Crystal record: Sc4InGaC2 (P-6m2)

Sc4InGaC2 was built from Sc4InGeC2 (P-6m2) by replacing Ge by Ga.

Our DFT code relaxed the cell in r2SCAN, with our DFT code's soft PAW datasets, plane waves to 500 eV, Gaussian smearing of 0.1 eV. A copy was also relaxed with the hybrid HSE06 (our DFT code) and PBEsol (our DFT code).

Computing times, on virtual CPUs of a shared AMD EPYC server
Method | k-points | One run
r2SCAN (our DFT code) | 14×14×3 | 83 s on 1 CPU
r2SCAN (VASP) | 14×14×3 | not given
PBEsol (our DFT code) | 14×14×3 | 43 s on 1 CPU
r2SCAN+SOC (our DFT code) | 14×14×3 | 97 s on 2 CPUs
r2SCAN-L (VASP) | 14×14×3 | not given
HSE06 (our DFT code) | 11×11×3 | 69 s on 6 CPUs
HSE12s (our DFT code) | 11×11×3 | 76 s on 6 CPUs
One run is the wall time to compute the 8-atom cell from scratch, at fixed geometry with those k-points, plus any analysis of its bands, orbitals and charges, which differs between methods.

The formation energy's elemental references include diamond-cubic C. HSE06 tends to make a metal's bands too wide and its moments too large, so a GGA is often nearer to measurement. The density of states is a broadened average over interpolated bands, and can be 20% or more from the value at the Fermi level itself.

Formation energy (eV/atom): r2SCAN gives −0.701, HSE06 gives −0.688, PBEsol gives −0.584
Volume per atom (Å³): r2SCAN gives 17.89, HSE06 gives 17.92, PBEsol gives 17.41
Bulk modulus (GPa): PBEsol gives 92
Density of states at E_F (states/eV per atom): r2SCAN gives 0.45, HSE06 gives 0.25, PBEsol gives 0.59
Shear modulus (GPa): PBEsol gives 57
Debye temperature from elasticity (K): PBEsol gives 447

It has no band gap in r2SCAN. It has none in HSE06 or HSE12s either.

At 0 K, the machine-learned potential SevenNet-l3i5 finds it unstable, with imaginary vibration in a supercell of 32 atoms (down to 69i cm⁻¹).

data_Sc4InGaC2
_symmetry_space_group_name_H-M 'P-6m2'
_symmetry_Int_Tables_number 187
_cell_length_a 3.322
_cell_length_b 3.322
_cell_length_c 14.974
_cell_angle_alpha 90
_cell_angle_beta 90
_cell_angle_gamma 120
loop_
_atom_site_label
_atom_site_fract_x
_atom_site_fract_y
_atom_site_fract_z
C1 0.3333 0.6667 0.2572
Sc1 0.6667 0.3333 0.3413
Sc2 0 0 0.1769
Ga1 0 0 0.5
In1 0.6667 0.3333 0